Relaxed structures: BaScAsO5

One point defect at a time was put into BaScAsO5: O vacancy (site 2 of 3); Sc vacancy; Ba interstitial. The perfect cell has 32 atoms. Its lattice was held, and the atoms relaxed.

BaScAsO5 (C2/c), relaxed in r2SCAN+D3(BJ)-ATM:
{"group": "C2/c", "cell": {"a": 7.14, "b": 9.596, "c": 7.409, "beta": 112.88}, "sites": [["As", "4e", 0, 0.3122, 0.25], ["Ba", "4e", 0, 0.3304, 0.75], ["O", "4e", 0, 0.0688, 0.75], ["O", "8f", 0.0958, 0.2105, 0.1188], ["O", "8f", 0.1785, 0.4164, 0.4124], ["Sc", "4a", 0, 0, 0]]}

A neutral O vacancy (site 2 of 3) in BaScAsO5 (C2/c), 32-atom cell, relaxed in HSE06:
31
Lattice="-7.1764 0 0.0157 0.7164 -4.7977 6.858 0.7164 4.7977 6.858" pbc="T T T"
Sc -7.072 -0.04 0.075
O -0.883 -0.686 1.687
O -3.581 -0.688 2.934
Sc -1.65 -0.06 3.38
O -6.439 0.892 4.018
O -1.186 -2.038 4.219
O -4.566 2.854 4.321
Ba -1.954 3.173 5.03
As -2.189 -3.045 5.142
Ba -5.849 -1.619 5.103
O -2.019 0.69 5.242
As -5.625 1.822 5.154
O -3.288 -2.079 6.013
O 0.489 2.743 6.094
O -1.377 -4.013 6.235
O -4.81 0.783 6.22
Sc -2.889 -0.194 6.758
O -0.842 -0.829 7.453
O -6.154 -2.794 7.675
O -4.505 4.096 7.659
Ba 0.096 1.624 8.549
As -0.044 -1.837 8.554
O -3.545 -0.539 8.561
As -3.485 2.99 8.563
Ba -3.706 -3.13 8.686
O -1.113 -2.805 9.446
O -4.644 2.069 9.535
O 0.773 -0.845 9.653
Sc -4.247 0.093 10.324
O -2.271 0.752 10.901
O -5.109 0.639 12.004

A neutral O vacancy (site 2 of 3) in BaScAsO5 (C2/c), 32-atom cell, relaxed in PBEsol:
31
Lattice="-7.1323 0 0.0207 0.7071 -4.7813 6.8186 0.7071 4.7813 6.8186" pbc="T T T"
O -0.898 -0.682 1.672
O -3.56 -0.68 2.97
Sc -1.615 -0.04 3.385
O -6.437 0.856 3.969
O -1.157 -2.015 4.192
O -4.544 2.832 4.275
Ba -1.97 3.188 5.007
As -2.178 -3.031 5.114
Ba -5.809 -1.621 5.078
As -5.619 1.799 5.118
O -1.992 0.724 5.234
O -3.297 -2.066 5.993
O 0.451 2.732 6.068
O -1.38 -4.003 6.24
O -4.797 0.756 6.205
Sc -2.884 -0.188 6.715
Sc -6.311 4.734 6.902
O -0.819 -0.816 7.37
O -6.08 -2.793 7.63
O -4.461 4.082 7.589
As -0.029 -1.822 8.5
O -3.49 -0.552 8.525
Ba 0.044 1.62 8.505
As -3.453 2.965 8.531
Ba -3.651 -3.132 8.622
O -1.109 -2.784 9.415
O -4.66 2.048 9.483
O 0.786 -0.812 9.614
Sc -4.266 0.078 10.25
O -2.264 0.753 10.802
O -5.102 0.637 11.936

A neutral O vacancy (site 2 of 3) in BaScAsO5 (C2/c), 32-atom cell, relaxed in r2SCAN:
31
Lattice="-7.1647 0 0.017 0.714 -4.8105 6.8463 0.714 4.8105 6.8463" pbc="T T T"
O -0.889 -0.682 1.682
O -3.576 -0.697 2.962
Sc -1.621 -0.043 3.393
O -6.458 0.884 3.995
O -1.182 -2.033 4.213
O -4.573 2.851 4.297
Ba -1.982 3.209 5.048
As -2.194 -3.041 5.134
Ba -5.847 -1.623 5.101
As -5.638 1.82 5.133
O -1.992 0.714 5.255
O -3.304 -2.072 5.999
O 0.473 2.75 6.082
O -4.813 0.781 6.206
O -1.392 -3.997 6.256
Sc -2.896 -0.189 6.739
Sc -6.331 4.76 6.928
O -0.823 -0.855 7.416
O -4.472 4.09 7.624
O -6.117 -2.816 7.671
As -0.023 -1.847 8.538
Ba 0.045 1.617 8.535
Ba -3.656 -3.152 8.646
O -3.506 -0.543 8.555
As -3.467 2.984 8.563
O -1.094 -2.803 9.45
O -4.658 2.067 9.51
O 0.796 -0.837 9.633
Sc -4.275 0.082 10.291
O -2.273 0.768 10.868
O -5.12 0.635 11.981

A neutral O vacancy (site 2 of 3) in BaScAsO5 (C2/c), 32-atom cell, relaxed in r2SCAN+D3(BJ)-ATM:
31
Lattice="-7.1403 0 0.0197 0.7089 -4.7982 6.8241 0.7089 4.7982 6.8241" pbc="T T T"
O -0.888 -0.676 1.677
O -3.562 -0.7 2.964
Sc -1.594 -0.029 3.394
O -6.458 0.866 3.978
O -1.17 -2.021 4.203
O -4.576 2.833 4.271
As -2.185 -3.03 5.116
Ba -5.822 -1.622 5.087
As -5.64 1.809 5.113
Ba -2.015 3.21 5.061
O -1.981 0.724 5.25
O -3.296 -2.065 5.98
O 0.452 2.743 6.056
O -1.387 -3.982 6.244
O -4.808 0.777 6.187
Sc -2.893 -0.185 6.719
Sc -6.308 4.746 6.908
O -0.817 -0.856 7.384
O -4.441 4.069 7.581
O -6.087 -2.811 7.658
As -0.019 -1.838 8.514
O -3.483 -0.549 8.533
Ba 0.017 1.614 8.508
As -3.449 2.968 8.542
Ba -3.626 -3.155 8.608
O -1.088 -2.785 9.435
O -4.655 2.058 9.472
O 0.799 -0.82 9.602
Sc -4.281 0.075 10.249
O -2.264 0.772 10.822
O -5.098 0.635 11.948

A neutral Sc vacancy in BaScAsO5 (C2/c), 32-atom cell, spin-polarized, relaxed in HSE06:
{"group": "P-1", "cell": {"a": 7.176, "b": 8.4, "c": 8.4, "alpha": 69.66, "beta": 85.21, "gamma": 85.21}, "sites": [["As", "2i", 0.1233, 0.0236, 0.6998], ["As", "2i", 0.3763, 0.4355, 0.8518], ["Ba", "2i", 0.0874, 0.6916, 0.1003], ["Ba", "2i", 0.3886, 0.7427, 0.4619], ["O", "2i", 0.0301, 0.8318, 0.7404], ["O", "2i", 0.0496, 0.8253, 0.3392], ["O", "2i", 0.2116, 0.3992, 0.018], ["O", "2i", 0.226, 0.0118, 0.879], ["O", "2i", 0.261, 0.4486, 0.6836], ["O", "2i", 0.2706, 0.4331, 0.352], ["O", "2i", 0.2788, 0.0584, 0.5297], ["O", "2i", 0.3717, 0.0416, 0.2026], ["O", "2i", 0.465, 0.7334, 0.119], ["O", "2i", 0.4698, 0.6243, 0.8144], ["Sc", "1d", 0.5, 0, 0], ["Sc", "2i", 0.2442, 0.2308, 0.2711]]}

A neutral Sc vacancy in BaScAsO5 (C2/c), 32-atom cell, spin-polarized, relaxed in PBEsol:
{"group": "P-1", "cell": {"a": 7.132, "b": 8.358, "c": 8.358, "alpha": 69.79, "beta": 85.28, "gamma": 85.28}, "sites": [["As", "2i", 0.125, 0.026, 0.7016], ["As", "2i", 0.3748, 0.4331, 0.8479], ["Ba", "2i", 0.0938, 0.6903, 0.101], ["Ba", "2i", 0.3942, 0.7523, 0.4594], ["O", "2i", 0.0357, 0.829, 0.7443], ["O", "2i", 0.0497, 0.8203, 0.3439], ["O", "2i", 0.2066, 0.3982, 0.0143], ["O", "2i", 0.2231, 0.0175, 0.8854], ["O", "2i", 0.2623, 0.45, 0.6735], ["O", "2i", 0.2841, 0.0573, 0.5305], ["O", "2i", 0.2929, 0.4268, 0.3412], ["O", "2i", 0.3774, 0.0437, 0.204], ["O", "2i", 0.4615, 0.735, 0.1228], ["O", "2i", 0.4651, 0.6265, 0.8193], ["Sc", "1d", 0.5, 0, 0], ["Sc", "2i", 0.2427, 0.2224, 0.2687]]}

A neutral Sc vacancy in BaScAsO5 (C2/c), 32-atom cell, spin-polarized, relaxed in r2SCAN+D3(BJ)-ATM:
{"group": "P-1", "cell": {"a": 7.14, "b": 8.372, "c": 8.372, "alpha": 69.93, "beta": 85.27, "gamma": 85.27}, "sites": [["As", "2i", 0.126, 0.0218, 0.6996], ["As", "2i", 0.3737, 0.4353, 0.8517], ["Ba", "2i", 0.0887, 0.6921, 0.1009], ["Ba", "2i", 0.3923, 0.7435, 0.4605], ["O", "2i", 0.0356, 0.8277, 0.7392], ["O", "2i", 0.0494, 0.8274, 0.3429], ["O", "2i", 0.2089, 0.4003, 0.019], ["O", "2i", 0.2255, 0.0137, 0.8807], ["O", "2i", 0.2573, 0.4461, 0.6831], ["O", "2i", 0.2795, 0.433, 0.3519], ["O", "2i", 0.2844, 0.0577, 0.5301], ["O", "2i", 0.3706, 0.0431, 0.2026], ["O", "2i", 0.4651, 0.7334, 0.119], ["O", "2i", 0.4666, 0.626, 0.8159], ["Sc", "1d", 0.5, 0, 0], ["Sc", "2i", 0.2433, 0.2296, 0.272]]}

A neutral Ba interstitial in BaScAsO5 (C2/c), 32-atom cell, relaxed in HSE06:
33
Lattice="-7.1764 0 0.0157 0.7164 -4.7977 6.858 0.7164 4.7977 6.858" pbc="T T T"
O -0.125 -0.416 1.811
O -3.6 -0.452 2.265
Sc -1.647 -0.015 2.931
O -1.724 -1.834 3.56
O -6.427 0.908 4.1
O -4.612 2.843 4.356
Ba -4.071 -1.547 4.581
Ba -2.006 2.86 5.044
O -2.177 0.305 5.11
As -5.625 1.831 5.246
Ba -0.026 -1.229 5.373
As -1.833 -3.527 5.585
O 0.437 2.716 6.133
O -4.833 0.728 6.257
O -2.774 -2.342 6.562
O -4.413 3.829 7.009
Sc -2.832 0.037 7.093
O 0.708 -2.593 7.53
O -2.389 2.031 7.582
O -0.901 -0.478 7.745
As -3.555 3.08 8.217
Ba -4.122 -3.023 8.695
As -0.196 -1.725 8.662
O -3.742 -0.525 8.692
Ba 0.237 1.716 8.751
O -1.345 -2.729 9.361
O -4.41 2.157 9.351
O 0.699 -0.968 9.851
Sc -4.129 0.054 10.55
O -2.376 0.541 11.434
O -5.203 0.969 11.928
Sc -5.752 -0.035 13.634
O -0.676 -0.006 13.559

A neutral Ba interstitial in BaScAsO5 (C2/c), 32-atom cell, relaxed in PBEsol:
33
Lattice="-7.1323 0 0.0207 0.7071 -4.7813 6.8186 0.7071 4.7813 6.8186" pbc="T T T"
O -0.087 -0.442 1.807
O -3.547 -0.454 2.269
Sc -1.584 0 2.96
O -1.697 -1.832 3.573
O -6.487 0.914 4.02
O -4.607 2.827 4.284
Ba -4.05 -1.55 4.552
Ba -2.052 2.861 5.043
O -2.158 0.311 5.084
As -5.644 1.818 5.183
Ba -0.002 -1.218 5.396
As -1.793 -3.513 5.505
O 0.393 2.717 6.103
O -4.848 0.681 6.183
O -2.702 -2.276 6.522
O -4.362 3.806 6.926
Sc -2.806 -0.002 7.041
O 0.727 -2.591 7.519
O -2.343 1.989 7.545
O -0.887 -0.457 7.727
As -3.522 3.054 8.169
Ba -4.057 -3.034 8.615
O -3.79 -0.536 8.611
As -0.179 -1.712 8.664
Ba 0.227 1.723 8.69
O -1.364 -2.717 9.341
O -4.398 2.126 9.31
O 0.689 -0.92 9.876
Sc -4.162 0.057 10.464
O -2.403 0.548 11.341
O -5.191 1.008 11.877
O -0.676 -0.002 13.5
Sc -5.725 -0.035 13.563

A neutral Ba interstitial in BaScAsO5 (C2/c), 32-atom cell, relaxed in r2SCAN:
33
Lattice="-7.1647 0 0.017 0.714 -4.8105 6.8463 0.714 4.8105 6.8463" pbc="T T T"
O -0.078 -0.414 1.824
O -3.591 -0.459 2.267
Sc -1.626 -0.007 2.928
O -1.721 -1.835 3.549
O -6.473 0.939 4.08
O -4.617 2.85 4.332
Ba -4.071 -1.558 4.583
Ba -2.018 2.871 5.041
O -2.182 0.31 5.095
As -5.64 1.844 5.229
Ba -0.025 -1.225 5.372
As -1.813 -3.551 5.567
O 0.424 2.739 6.133
O -4.848 0.729 6.239
O -2.727 -2.337 6.549
O -4.383 3.826 6.973
Sc -2.827 0.035 7.075
O 0.704 -2.601 7.52
O -2.362 2.025 7.577
O -0.903 -0.473 7.746
As -3.538 3.08 8.201
Ba -4.113 -3.052 8.67
As -0.196 -1.73 8.661
O -3.776 -0.534 8.653
Ba 0.244 1.71 8.734
O -1.361 -2.735 9.345
O -4.395 2.146 9.336
O 0.696 -0.969 9.861
Sc -4.141 0.052 10.518
O -2.383 0.539 11.411
O -5.194 0.985 11.912
Sc -5.737 -0.033 13.618
O -0.676 -0.001 13.571

A neutral Ba interstitial in BaScAsO5 (C2/c), 32-atom cell, relaxed in r2SCAN+D3(BJ)-ATM:
33
Lattice="-7.1403 0 0.0197 0.7089 -4.7982 6.8241 0.7089 4.7982 6.8241" pbc="T T T"
O -0.061 -0.417 1.824
O -3.576 -0.461 2.266
Sc -1.611 -0.003 2.926
O -1.715 -1.833 3.543
O -6.482 0.947 4.06
O -4.608 2.838 4.311
Ba -4.063 -1.558 4.569
Ba -2.02 2.867 5.029
O -2.179 0.311 5.076
As -5.636 1.84 5.208
Ba -0.021 -1.224 5.36
As -1.804 -3.544 5.546
O 0.415 2.737 6.116
O -4.847 0.72 6.212
O -2.707 -2.321 6.529
O -4.363 3.815 6.942
Sc -2.819 0.026 7.049
O 0.705 -2.595 7.503
O -2.349 2.014 7.553
O -0.899 -0.469 7.726
As -3.524 3.069 8.173
Ba -4.094 -3.052 8.638
As -0.193 -1.722 8.642
O -3.779 -0.538 8.619
Ba 0.24 1.706 8.705
O -1.362 -2.725 9.319
O -4.381 2.132 9.304
O 0.694 -0.957 9.844
Sc -4.143 0.051 10.478
O -2.384 0.539 11.373
O -5.181 0.993 11.878
O -0.682 0.002 13.542
Sc -5.72 -0.029 13.58
